La2CrCo3P4 (P-4m2)

La2CrCo3P4 was derived from La2CrIr3P4 (P-4m2) by replacing Ir by Co.

How was it computed?
r2SCAN: meta-GGA DFT (VASP), gave the structure
PBEsol: plane-wave DFT (Quantum ESPRESSO), relaxed for itself
LDA+SOC: plane-wave DFT (VASP), at the r2SCAN geometry
MACE-MPA-0: machine-learned potential, relaxed for itself

Computing times, on virtual CPUs of a shared Intel Xeon server
Method | k-points | One run
r2SCAN (VASP) | 7×7×3 | not given
PBEsol (Quantum ESPRESSO) | 7×7×3 | 4.8 min on 8 CPUs
LDA+SOC (VASP) | 7×7×3 | not given
rMGGAC (VASP) | 7×7×3 | not given
MACE-MPA-0 | n/a | under 1 s on 1 CPU
PBEsol+DMFT (w2dynamics) | 8×8×4 | not given
One run is the wall time to compute the 10-atom cell from scratch, at fixed geometry with those k-points, plus any analysis of its bands, orbitals and charges, which differs between methods. DMFT's k-points and times are for primitive cells, which can have fewer atoms, and one run covers its bands and all the iterations of its loop.

r2SCAN tends to overstate a metal's moments. The formation energy's elemental references include orthorhombic P. The density of states is a broadened average over interpolated bands, and can be 20% or more from the value at the Fermi level itself. The spins were started parallel, and another order may lie lower.

Where are the atoms?
The crystal is tetragonal (P-4m2). Its primitive cell in extended XYZ format, in Å:
10
Lattice="4.0778 0 0 0 4.0778 0 0 0 9.4344" pbc="T T T"
P 2.039 2.039 4.717
P 0 0 4.717
P 0 2.039 8.117
P 2.039 0 1.317
Cr 0 0 0
La 0 2.039 2.482
La 2.039 0 6.953
Co 2.039 2.039 0
Co 0 2.039 5.695
Co 2.039 0 3.739

What does the calculation predict?
Formation energy (eV/atom): PBEsol gives −0.987, MACE-MPA-0 gives −0.937
Spin moment per atom (μB): PBEsol gives 0.23, LDA+SOC gives 0.22
Volume per atom (Å³): PBEsol gives 14.90, MACE-MPA-0 gives 15.56
Bulk modulus (GPa): MACE-MPA-0 gives 126
Density of states at E_F (states/eV per atom): PBEsol gives 0.46, LDA+SOC gives 0.52

Dynamical mean-field theory (PBEsol+DMFT in w2dynamics; U = 7.3 eV and J = 0.88 eV on Co d; U = 4.5 eV and J = 0.7 eV on Cr d; a static U of 2 eV on P p; no 4f states) describes the paramagnet at 600 K. Such results depend on U and J, and some true Mott insulators stay metals. The paramagnet is a bad metal, in which d electrons of Cr scatter too strongly to form quasiparticles, so it has no mass enhancement. It has unscreened d moments of up to 2.7 μB.

What is known of its stability?
At 0 K, MACE-MPA-0 finds no imaginary vibration in a supercell of 40 atoms.